Tetragonal YSn2N3 from first principles

This crystal was modelled from YZr2N3 (I4/mmm) by replacing Zr by Sn.

VASP relaxed the cell in r2SCAN, with PBE PAW potentials (N, Y_sv, Sn_d), a 520 eV cutoff, Gaussian smearing of 0.1 eV. A copy was also relaxed with PBEsol (VASP), the machine-learned potential PET-OMAD-S and OFR2 (VASP).

Computing times, on virtual CPUs of a shared AMD EPYC server
Method | k-points | One run
r2SCAN (VASP) | 11×11×11 | 4.7 min on 1 CPU
PBEsol (VASP) | 11×11×11 | 2.7 min on 1 CPU
OFR2 (VASP) | 11×11×11 | 2.8 min on 1 CPU
PET-OMAD-S | n/a | under 1 s on 1 CPU
One run is the wall time to compute the 6-atom cell from scratch, at fixed geometry with those k-points, plus any analysis of its bands, orbitals and charges, which differs between methods.

A machine-learned potential finds that this structure, once disturbed, distorts and gains at least 33 meV per atom. OFR2 is an orbital-free form of r2SCAN, made for metals, which takes the density's Laplacian in place of the kinetic energy density. The density of states is a broadened average over interpolated bands, and can be 20% or more from the value at the Fermi level itself.

Tetragonal, I4/mmm (No. 139), with a = 3.416 Å, c = 14.856 Å
N 2b (0, 0, 1/2), 4e (0, 0, 0.1664)
Y 2a (0, 0, 0)
Sn 4e (0, 0, 1/3)

At 0 K, PET-OMAD-S finds it unstable, with imaginary vibration in a supercell of 24 atoms (down to 286i cm⁻¹).

Formation energy (eV/atom): r2SCAN gives −0.260, PBEsol gives −0.317, PET-OMAD-S gives −0.337, OFR2 gives −0.346
Volume per atom (Å³): r2SCAN gives 14.45, PBEsol gives 14.21, PET-OMAD-S gives 14.12, OFR2 gives 14.29
Bulk modulus (GPa): PET-OMAD-S gives 137
Density of states at E_F (states/eV per atom): r2SCAN gives 0.27, PBEsol gives 0.29, OFR2 gives 0.29

It has no band gap in r2SCAN, and the states at the Fermi level are mainly N p and Sn s.